Computed properties of ZrWGa6 (C2/m)

The starting structure is that of TaGa3 (I4/mmm), with Ta replaced by equal parts of Zr and W in one ordered arrangement.

We optimised the atoms and lattice with plane-wave PBE in GPAW, keeping the symmetry. We then ran r2SCAN (GPAW) on the result. For comparison we relaxed it with the machine-learned potential PET-OMat-S.

Computing times, on virtual CPUs of a shared server
Method | k-points | One run
PBE (GPAW) | 11×11×6 | 4.9 min on 8 CPUs
r2SCAN (GPAW) | 11×11×6 | 14 min on 8 CPUs
PET-OMat-S | n/a | under 1 s on 1 CPU
One run is the wall time to compute the 8-atom cell from scratch, at fixed geometry with those k-points, plus any analysis of its bands, orbitals and charges, which differs between methods.

The density of states is a broadened average over interpolated bands, and can be 20% or more from the value at the Fermi level itself.

The crystal is monoclinic (C2/m). Its primitive cell in POSCAR format:
ZrWGa6
1.0
4.8214 -1.933 0.0217
4.8214 1.933 0.0217
-3.0668 0 7.0436
Ga Zr W
6 1 1
Direct
0.4989 0.4989 0.7404
0.7504 0.7504 0.6247
0.2487 0.2487 0.8715
0.5011 0.5011 0.2596
0.7513 0.7513 0.1285
0.2496 0.2496 0.3753
0 0 0
0 0 0.5

At 0 K, PET-OMat-S finds no imaginary vibration in a supercell of 64 atoms.

Property | Method and value
Formation energy (eV/atom) | PBE gives −0.197, PET-OMat-S gives −0.176
Bulk modulus (GPa) | PET-OMat-S gives 111
Density of states within 0.4 eV of E_F (states/eV per atom) | PBE gives 0.34, r2SCAN gives 0.29